Relaxed structures: NaScAs2O7

The amount of Sn in NaScAs2O7 was varied, by putting it in place of one As atom in cells of 55, 33 and 22 atoms. In each cell the atoms and the lattice relaxed.

NaScAs2O7 (C2), relaxed in HSE06:
{"group": "C2", "cell": {"a": 6.964, "b": 8.766, "c": 4.834, "beta": 102.14}, "sites": [["As", "4c", 0.2131, 0.7169, 0.4127], ["Na", "2a", 0, 0.002, 0], ["O", "2b", 0, 0.791, 0.5], ["O", "4c", 0.1237, 0.2073, 0.283], ["O", "4c", 0.1665, 0.549, 0.2542], ["O", "4c", 0.2395, 0.352, 0.8061], ["Sc", "2a", 0, 0.3855, 0]]}

NaScAs2O7 (C2), relaxed in PBEsol:
{"group": "C2", "cell": {"a": 6.959, "b": 8.757, "c": 4.827, "beta": 101.96}, "sites": [["As", "4c", 0.2151, 0.7166, 0.4137], ["Na", "2a", 0, 0.0003, 0], ["O", "2b", 0, 0.7948, 0.5], ["O", "4c", 0.1208, 0.206, 0.2794], ["O", "4c", 0.1686, 0.5471, 0.2531], ["O", "4c", 0.2381, 0.3541, 0.8063], ["Sc", "2a", 0, 0.3861, 0]]}

Sn substituting for As in NaScAs2O7 (C2), 10% Sn, spin-polarized, relaxed in HSE06:
55
Lattice="-0.0168 8.7719 0.0563 8.0144 -0.0456 -4.7965 -1.4477 -4.4441 -9.5728" pbc="T T T"
As 4.079 -2.546 -12.298
O 6.084 2.593 -12.087
As 4.599 1.825 -11.573
O 5.037 0.356 -10.955
O 1.334 1.695 -10.898
O 1.098 -4.035 -10.794
O 4.861 -2.553 -10.814
O 0.319 -1.401 -10.491
O 3.979 2.866 -10.451
Sc 5.747 -0.981 -9.657
Sc 2.087 3.261 -9.598
Na -1.364 -4.383 -9.548
Na 5.407 4.32 -9.462
Na 1.657 -0.048 -9.334
O 3.693 -1.126 -8.914
O 0.25 3.056 -8.613
O 7.152 3.058 -8.624
O 3.149 4.568 -8.577
O -0.561 0.421 -8.358
O 6.462 0.395 -8.326
O 2.598 1.682 -8.19
O -0.965 -2.574 -8.142
O 5.842 6.225 -8.029
As -0.374 1.896 -7.599
As 6.597 1.877 -7.582
Sn 3.341 6.125 -7.533
O 1.523 -1.866 -7.33
O 5.004 2.503 -7.229
As 0.042 -2.521 -6.812
As 3.458 1.825 -6.775
As 6.857 6.262 -6.67
O 3.675 0.337 -6.052
O 0.376 1.772 -6.117
O 7.367 1.795 -6.113
O 0.21 4.759 -6.038
O 7.07 4.772 -5.978
O 4.07 6.131 -5.801
O -0.487 -1.421 -5.657
O 2.878 2.989 -5.727
O 6.457 7.48 -5.609
Na 1.125 -0.006 -4.831
Sc 0.999 3.338 -4.789
Sc 7.925 3.342 -4.753
Sc 4.531 7.703 -4.655
Na 4.288 4.321 -4.463
O 6.076 3.041 -3.808
O 2.623 7.456 -3.753
O 1.926 4.774 -3.583
O 5.365 0.402 -3.416
O 1.567 1.801 -3.414
O 5.11 6.15 -3.355
As 2.011 6.239 -2.792
O 0.379 6.846 -2.526
O 3.943 2.565 -2.358
As 2.37 1.884 -1.957

Sn substituting for As in NaScAs2O7 (C2), 10% Sn, spin-polarized, relaxed in PBEsol:
55
Lattice="-0.0106 8.7888 0.0581 7.9715 -0.0412 -4.782 -1.4613 -4.4556 -9.5755" pbc="T T T"
Sc 6.473 -1.108 -14.313
Na 6.436 4.33 -14.132
As 4.093 -2.557 -12.333
O 6.031 2.626 -12.12
As 4.541 1.84 -11.583
O 4.988 0.349 -10.993
O 4.887 -2.613 -10.85
O 1.338 1.692 -10.886
O 1.159 -4.075 -10.849
O 0.346 -1.419 -10.476
O 3.949 2.895 -10.434
Sc 5.572 -0.964 -9.615
Sc 2.068 3.281 -9.584
Na 5.4 4.32 -9.447
Na 1.722 -0.07 -9.332
O 3.685 -1.064 -8.88
O 0.226 3.083 -8.639
O 7.133 3.081 -8.595
O 3.102 4.57 -8.515
O -0.536 0.4 -8.373
O 6.483 0.378 -8.332
O 2.541 1.712 -8.181
O -0.99 -2.581 -8.137
O 5.765 6.186 -8.008
As -0.363 1.892 -7.612
As 6.595 1.864 -7.56
Sn 3.329 6.244 -7.6
O 1.482 -1.828 -7.258
O 4.986 2.527 -7.226
As -0.003 -2.526 -6.763
As 3.427 1.838 -6.763
As 6.814 6.252 -6.662
O 0.373 1.771 -6.108
O 7.369 1.774 -6.076
O 3.638 0.352 -6.006
O 0.153 4.735 -6.018
O 7.052 4.762 -5.95
O 4.004 6.154 -5.79
O 2.859 3.024 -5.71
O -0.567 -1.448 -5.594
O 6.37 7.484 -5.608
Sc 0.988 3.343 -4.799
Na 0.961 -0.023 -4.737
Sc 4.49 7.76 -4.646
Na 4.278 4.321 -4.46
O 6.079 3.071 -3.844
O 2.59 7.459 -3.792
O 1.93 4.752 -3.575
O 5.412 0.39 -3.474
O 1.542 1.792 -3.423
O 5.034 6.185 -3.362
As 2.014 6.23 -2.782
O 0.375 6.893 -2.533
O 3.954 2.598 -2.423
As 2.389 1.881 -1.977

Sn substituting for As in NaScAs2O7 (C2), 10% Sn, spin-polarized, relaxed in r2SCAN:
55
Lattice="-0.026 8.7423 0.0596 7.9928 -0.0557 -4.779 -1.4568 -4.4311 -9.5692" pbc="T T T"
As 4.042 -2.543 -12.279
O 6.049 2.614 -12.099
As 4.576 1.815 -11.571
O 5.064 0.35 -10.97
O 1.301 1.669 -10.865
O 1.078 -4.028 -10.775
O 4.815 -2.561 -10.776
O 0.288 -1.384 -10.49
O 3.962 2.847 -10.432
Sc 5.727 -0.971 -9.638
Sc 2.073 3.248 -9.582
Na -1.384 -4.38 -9.517
Na 5.383 4.285 -9.426
Na 1.647 -0.08 -9.313
O 3.684 -1.125 -8.964
O 0.249 3.066 -8.591
O 7.139 3.064 -8.586
O 3.143 4.534 -8.548
O -0.571 0.42 -8.358
O 6.468 0.383 -8.308
O 2.574 1.649 -8.188
O -0.994 -2.576 -8.13
O 5.782 6.19 -8.005
As -0.383 1.895 -7.589
As 6.587 1.867 -7.553
Sn 3.356 6.132 -7.549
O 1.518 -1.84 -7.367
O 4.984 2.504 -7.232
As 0.049 -2.514 -6.821
As 3.442 1.802 -6.774
As 6.813 6.229 -6.646
O 3.67 0.306 -6.06
O 0.347 1.75 -6.096
O 7.336 1.764 -6.071
O 0.21 4.731 -6.044
O 7.017 4.734 -5.955
O 4.019 6.092 -5.777
O -0.485 -1.426 -5.651
O 2.865 2.959 -5.713
O 6.421 7.455 -5.588
Na 1.085 -0.017 -4.795
Sc 0.994 3.325 -4.787
Sc 7.899 3.326 -4.724
Sc 4.494 7.663 -4.642
Na 4.257 4.288 -4.453
O 6.051 3.038 -3.787
O 2.602 7.445 -3.721
O 1.929 4.744 -3.573
O 5.349 0.384 -3.394
O 1.538 1.774 -3.408
O 5.075 6.105 -3.344
As 1.999 6.21 -2.771
O 0.354 6.828 -2.538
O 3.916 2.578 -2.362
As 2.346 1.876 -1.951

Sn substituting for As in NaScAs2O7 (C2), 16.7% Sn, spin-polarized, relaxed in HSE06:
33
Lattice="6.0368 0.0424 4.769 4.5691 -4.4284 -4.8421 4.5602 4.3233 -4.7532" pbc="T T T"
Na 9.032 -0.131 -9.338
O 11.21 0.456 -6.197
O 7.399 1.726 -6.132
O 6.494 -1.38 -5.705
Sc 11.832 -0.995 -4.957
Sc 4.584 -1.122 -4.764
Na 7.714 0.015 -4.526
O 9.789 -1.094 -4.155
O 6.194 3.019 -3.804
O 12.646 0.378 -3.631
O 5.468 0.386 -3.495
O 5.123 -2.608 -3.377
O 8.602 1.73 -3.381
As 12.734 1.857 -2.86
Sn 9.249 -2.547 -2.808
As 5.569 1.877 -2.765
O 7.517 -1.592 -2.562
O 11.102 2.472 -2.612
O 3.948 2.506 -2.524
As 9.601 1.785 -2.061
As 6.097 -2.408 -2.043
As 2.393 1.887 -1.956
O 9.886 0.273 -1.435
O 2.611 0.388 -1.291
O 6.302 1.888 -1.253
O 10.129 -2.645 -1.148
O 5.403 -1.439 -0.89
O 9.081 2.888 -0.913
Sc 3.511 -1.033 -0.042
Na 6.815 -0.024 0.199
O 8.718 -1.242 0.898
O 4.53 0.316 0.988
O 7.473 1.911 1.428

Sn substituting for As in NaScAs2O7 (C2), 16.7% Sn, spin-polarized, relaxed in PBEsol:
33
Lattice="5.9392 0.0275 4.8002 4.4941 -4.4528 -4.8581 4.4771 4.3569 -4.7857" pbc="T T T"
Na 8.809 -0.118 -9.346
O 10.969 0.427 -6.27
O 7.308 1.725 -6.14
O 6.365 -1.403 -5.732
Sc 11.507 -0.953 -4.966
Sc 4.509 -1.087 -4.754
Na 7.684 -0.014 -4.579
O 9.655 -1.024 -4.19
O 6.069 3.059 -3.876
O 5.419 0.367 -3.552
O 12.452 0.357 -3.635
O 5.025 -2.599 -3.408
O 8.397 1.76 -3.365
Sn 9.264 -2.464 -2.927
As 12.522 1.837 -2.84
As 5.511 1.877 -2.824
O 7.455 -1.599 -2.555
O 3.853 2.508 -2.605
O 10.894 2.495 -2.59
As 6.026 -2.423 -2.067
As 9.385 1.796 -2.008
As 2.33 1.86 -1.967
O 9.649 0.279 -1.342
O 2.579 0.351 -1.297
O 6.256 1.848 -1.312
O 9.922 -2.652 -1.113
O 5.335 -1.452 -0.88
O 8.881 2.909 -0.852
Sc 3.483 -1.044 -0.013
Na 6.779 -0.029 0.1
O 8.569 -1.273 0.922
O 4.476 0.31 1.023
O 7.212 1.856 1.491

Sn substituting for As in NaScAs2O7 (C2), 16.7% Sn, spin-polarized, relaxed in r2SCAN:
33
Lattice="5.9927 0.0287 4.7847 4.5305 -4.4147 -4.8388 4.5108 4.3107 -4.7608" pbc="T T T"
Na 8.918 -0.146 -9.327
O 11.164 0.452 -6.228
O 7.335 1.711 -6.109
O 6.432 -1.365 -5.701
Sc 11.718 -0.962 -4.953
Sc 4.539 -1.136 -4.753
Na 7.649 0.006 -4.519
O 9.704 -1.058 -4.233
O 6.131 3.03 -3.796
O 12.544 0.369 -3.607
O 5.426 0.375 -3.497
O 5.092 -2.616 -3.374
O 8.495 1.715 -3.363
Sn 9.291 -2.489 -2.84
As 12.632 1.85 -2.825
As 5.496 1.875 -2.777
O 7.506 -1.564 -2.59
O 3.855 2.496 -2.599
O 10.994 2.474 -2.592
As 6.097 -2.392 -2.06
As 9.51 1.738 -2.048
As 2.328 1.87 -1.953
O 9.814 0.2 -1.478
O 2.572 0.37 -1.292
O 6.187 1.881 -1.23
O 10.011 -2.675 -1.096
O 5.392 -1.442 -0.886
O 8.993 2.79 -0.849
Sc 3.507 -1.023 -0.02
Na 6.775 -0.038 0.202
O 8.651 -1.219 0.949
O 4.521 0.314 1.007
O 7.288 1.89 1.482

Sn substituting for As in NaScAs2O7 (C2), 25% Sn, spin-polarized, relaxed in HSE06:
22
Lattice="2.4 -4.4559 4.8094 2.418 4.5464 4.8838 -6.8504 -0.0136 0.0441" pbc="T T T"
O -2.293 0.287 1.121
O -0.535 -1.966 2.386
As -5.46 1.988 2.814
As -2.064 -2.592 2.939
O -5.063 0.48 3.385
O -5.014 -2.601 3.479
O -1.564 1.882 3.77
O 0.763 3.01 3.949
O -2.542 -1.421 4.031
Sc -4.452 -0.872 4.744
Na 2.316 4.54 4.881
Sc -0.96 3.533 5.071
Na -1.299 0.059 5.284
O 0.637 -0.918 5.561
O -2.899 3.168 5.821
O -3.493 0.509 6.1
O 2.644 -2.536 6.324
O -0.54 1.932 6.419
Sn 0.273 -2.426 6.65
As -3.389 1.975 6.896
O -1.618 -1.756 7.072
O 0.51 0.463 8.548

Sn substituting for As in NaScAs2O7 (C2), 25% Sn, spin-polarized, relaxed in PBEsol:
22
Lattice="2.3918 -4.4434 4.8339 2.3902 4.4893 4.8776 -6.8397 0.0011 0.0642" pbc="T T T"
O -2.308 0.304 1.121
O -0.56 -1.93 2.381
As -5.456 1.926 2.78
As -2.093 -2.575 2.967
O -5.093 0.419 3.395
O -5.016 -2.593 3.537
O -1.383 1.879 3.795
O 0.663 2.951 3.89
O -2.545 -1.39 4.074
Sc -4.456 -0.885 4.793
Sc -1.057 3.505 5.097
Na -1.271 0.063 5.255
O 0.644 -0.921 5.628
O -2.957 3.171 5.853
O -3.494 0.468 6.122
O 2.685 -2.582 6.239
O -0.623 1.91 6.441
Sn 0.324 -2.422 6.775
As -3.413 1.943 6.931
O -1.604 -1.723 7.203
O 0.44 0.402 8.563
Na 4.648 0.03 9.687

Sn substituting for As in NaScAs2O7 (C2), 25% Sn, spin-polarized, relaxed in r2SCAN:
22
Lattice="2.3891 -4.4346 4.8284 2.3902 4.4927 4.8819 -6.8346 -0.0009 0.0635" pbc="T T T"
O -2.294 0.305 1.125
O -0.555 -1.944 2.384
As -5.45 1.946 2.791
As -2.079 -2.573 2.963
O -5.062 0.443 3.381
O -5.019 -2.591 3.524
O -1.448 1.86 3.794
O 0.676 2.944 3.902
O -2.531 -1.397 4.064
Sc -4.449 -0.877 4.781
Sc -1.033 3.504 5.102
Na -1.294 0.059 5.294
O 0.638 -0.899 5.614
O -2.949 3.164 5.858
O -3.49 0.484 6.125
O 2.669 -2.562 6.266
O -0.601 1.909 6.45
Sn 0.307 -2.404 6.737
As -3.412 1.951 6.93
O -1.609 -1.722 7.167
O 0.452 0.418 8.562
Na 4.647 0.042 9.689
